Relaxed structures: KScRu2O6

In KScRu2O6, one Ru atom in 6 was replaced by In or Bi. All runs used one cell of 30 atoms, in which the atoms and the lattice relaxed.

KScRu2O6 (Imm2), spin-polarized, relaxed in PBEsol (doubtful):
{"group": "Imm2", "cell": {"a": 5.627, "b": 7.387, "c": 5.349}, "sites": [["K", "2a", 0, 0, 0.9892], ["O", "2a", 0, 0, 0.4287], ["O", "2b", 0, 0.5, 0.6519], ["O", "8e", 0.2204, 0.3104, 0.2209], ["Ru", "4d", 0, 0.2473, 0.4999], ["Sc", "2b", 0, 0.5, 0.0466]]}

Bi substituting for Ru in KScRu2O6 (Imm2), 1 in 6, spin-polarized, relaxed in r2SCAN:
30
Lattice="-5.6836 0 0 0 -7.7008 0.0511 2.8418 3.7949 8.1949" pbc="T T T"
K 0 -0.009 0.064
O -2.842 -3.698 0.416
O -4.1 -1.456 1.508
O -1.583 -1.456 1.508
O -4.14 -6.346 1.849
O -1.543 -6.346 1.849
O 0 -3.909 1.962
Sc -2.842 -0.124 2.618
Ru 0 -1.968 2.703
K -2.842 -3.952 2.81
Ru 0 -5.916 2.871
O 0 -0.115 3.203
O -1.292 -2.418 4.197
O 1.292 -2.418 4.197
O -1.277 -5.35 4.388
O 1.277 -5.35 4.388
O -2.842 -0.011 4.69
Sc 0 -3.876 5.119
Ru -2.842 -1.933 5.411
Ru -2.842 1.961 5.494
K 0 0.068 5.552
O -2.842 -3.808 5.889
O -1.651 -1.375 6.89
O 1.651 -1.375 6.89
O -1.603 1.453 7.03
O 1.603 1.453 7.03
O 0 -4.095 7.135
Sc -2.842 0.033 7.957
Bi 0 -2.055 8.161
Ru 0 1.895 8.16

Bi substituting for Ru in KScRu2O6 (Imm2), 1 in 6, spin-polarized, relaxed in PBEsol (doubtful):
30
Lattice="-5.6876 0 0 0 -7.5964 0.0454 2.8438 3.749 8.1186" pbc="T T T"
K 0 -0.027 0.077
O -2.844 -3.679 0.418
O -4.094 -1.455 1.499
O -1.594 -1.455 1.499
O -4.126 -6.258 1.788
O -1.561 -6.258 1.788
O 0 -3.859 1.956
Sc -2.844 -0.111 2.568
Ru 0 -1.912 2.701
Ru 0 -5.817 2.836
K -2.844 -3.88 2.79
O 0 -0.082 3.168
O -1.275 -2.371 4.178
O 1.275 -2.371 4.178
O -1.275 -5.27 4.306
O 1.275 -5.27 4.306
O -2.844 0.01 4.642
Sc 0 -3.828 5.044
Ru -2.844 -1.93 5.362
K 0 0.083 5.508
Ru -2.844 1.93 5.454
O -2.844 -3.782 5.828
O -1.664 -1.339 6.816
O 1.664 -1.339 6.816
O -1.615 1.44 6.974
O 1.615 1.44 6.974
O 0 -4.06 7.062
Sc -2.844 0.038 7.911
Bi 0 -2.028 8.079
Ru 0 1.882 8.095
